Relaxed structures: GaAlP2

One point defect at a time was put into GaAlP2: P vacancy (next to 1 Al and 3 Ga); P-on-Al antisite; Ga vacancy. The perfect cell has 36 atoms. Its lattice was held, and the atoms relaxed.

A neutral P vacancy (next to 1 Al and 3 Ga) in GaAlP2 (P3m1), 36-atom cell, spin-polarized, relaxed in r2SCAN (our DFT code):
{"group": "R3m", "cell": {"a": 11.565, "c": 19.046}, "sites": [["Al", "3a", 0, 0, 0.1566], ["Al", "3a", 0, 0, 0.4999], ["Al", "3a", 0, 0, 0.8337], ["Al", "18c", 0.0016, 0.3334, 0.5005], ["Ga", "9b", 0.2107, 0.1053, 0.0047], ["Ga", "9b", 0.2205, 0.1102, 0.3313], ["Ga", "9b", 0.2215, 0.1107, 0.6661], ["P", "3a", 0, 0, 0.3745], ["P", "3a", 0, 0, 0.709], ["P", "9b", 0.2192, 0.1096, 0.2048], ["P", "9b", 0.2199, 0.1099, 0.8781], ["P", "9b", 0.2218, 0.1109, 0.5419], ["P", "18c", 0.0002, 0.3348, 0.7085]]}

A neutral P vacancy (next to 1 Al and 3 Ga) in GaAlP2 (P3m1), 36-atom cell, spin-polarized, relaxed in PBEsol (VASP):
{"group": "R3m", "cell": {"a": 11.54, "c": 18.998}, "sites": [["Al", "3a", 0, 0, 0.1502], ["Al", "3a", 0, 0, 0.4999], ["Al", "3a", 0, 0, 0.8341], ["Al", "18c", 0.0019, 0.3338, 0.5008], ["Ga", "9b", 0.209, 0.1045, 0.0061], ["Ga", "9b", 0.2198, 0.1099, 0.3304], ["Ga", "9b", 0.2212, 0.1106, 0.6662], ["P", "3a", 0, 0, 0.3743], ["P", "3a", 0, 0, 0.7093], ["P", "9b", 0.2172, 0.1086, 0.2039], ["P", "9b", 0.2195, 0.1098, 0.8794], ["P", "9b", 0.2218, 0.1109, 0.5421], ["P", "18c", 0.0018, 0.3334, 0.0419]]}

A neutral P-on-Al antisite in GaAlP2 (P3m1), 36-atom cell, relaxed in r2SCAN (our DFT code):
{"group": "R3m", "cell": {"a": 11.565, "c": 19.046}, "sites": [["Al", "3a", 0, 0, 0.4987], ["Al", "3a", 0, 0, 0.8344], ["Al", "18c", 0.0006, 0.3355, 0.1665], ["Ga", "9b", 0.2212, 0.1106, 0.6658], ["Ga", "9b", 0.2214, 0.4427, 0.6681], ["Ga", "9b", 0.2218, 0.4437, 0.9984], ["P", "3a", 0, 0, 0.0444], ["P", "3a", 0, 0, 0.1684], ["P", "3a", 0, 0, 0.3731], ["P", "3a", 0, 0, 0.7092], ["P", "9b", 0.219, 0.4381, 0.8738], ["P", "9b", 0.2214, 0.1107, 0.5413], ["P", "9b", 0.2219, 0.1109, 0.8766], ["P", "18c", 0.0005, 0.3348, 0.0417]]}

A neutral P-on-Al antisite in GaAlP2 (P3m1), 36-atom cell, relaxed in PBEsol (VASP):
{"group": "R3m", "cell": {"a": 11.54, "c": 18.998}, "sites": [["Al", "3a", 0, 0, 0.4981], ["Al", "3a", 0, 0, 0.8348], ["Al", "18c", 0.0008, 0.3361, 0.1665], ["Ga", "9b", 0.2209, 0.1104, 0.6657], ["Ga", "9b", 0.2213, 0.4426, 0.6693], ["Ga", "9b", 0.2219, 0.4439, 0.9976], ["P", "3a", 0, 0, 0.0463], ["P", "3a", 0, 0, 0.1688], ["P", "3a", 0, 0, 0.3723], ["P", "3a", 0, 0, 0.7094], ["P", "9b", 0.22, 0.44, 0.8727], ["P", "9b", 0.2211, 0.1105, 0.5413], ["P", "9b", 0.2215, 0.1107, 0.8776], ["P", "18c", 0.0009, 0.3355, 0.0415]]}

A neutral Ga vacancy in GaAlP2 (P3m1), 36-atom cell, spin-polarized, relaxed in r2SCAN (our DFT code):
{"group": "R3m", "cell": {"a": 11.565, "c": 19.046}, "sites": [["Al", "9b", 0.1102, 0.5551, 0.7238], ["Al", "9b", 0.111, 0.2219, 0.7226], ["Al", "9b", 0.111, 0.222, 0.3873], ["Ga", "3a", 0, 0, 0.5545], ["Ga", "3a", 0, 0, 0.8889], ["Ga", "18c", 0.0003, 0.3306, 0.222], ["P", "3a", 0, 0, 0.0956], ["P", "3a", 0, 0, 0.4304], ["P", "3a", 0, 0, 0.7645], ["P", "9b", 0.1092, 0.2184, 0.2631], ["P", "9b", 0.1109, 0.2218, 0.5976], ["P", "9b", 0.111, 0.222, 0.9313], ["P", "18c", 0.0009, 0.3335, 0.4309]]}

A neutral Ga vacancy in GaAlP2 (P3m1), 36-atom cell, spin-polarized, relaxed in PBEsol (VASP) (doubtful):
{"group": "R3m", "cell": {"a": 11.54, "c": 18.998}, "sites": [["Al", "9b", 0.1058, 0.2117, 0.0577], ["Al", "9b", 0.1108, 0.5554, 0.0539], ["Al", "9b", 0.1109, 0.5555, 0.3889], ["Ga", "3a", 0, 0, 0.5542], ["Ga", "3a", 0, 0, 0.8878], ["Ga", "18c", 0.0042, 0.3366, 0.8879], ["P", "3a", 0, 0, 0.1113], ["P", "3a", 0, 0, 0.4302], ["P", "3a", 0, 0, 0.7636], ["P", "9b", 0.1077, 0.2154, 0.2626], ["P", "9b", 0.1105, 0.2211, 0.9312], ["P", "9b", 0.111, 0.2221, 0.5967], ["P", "18c", 0.0006, 0.3325, 0.0967]]}
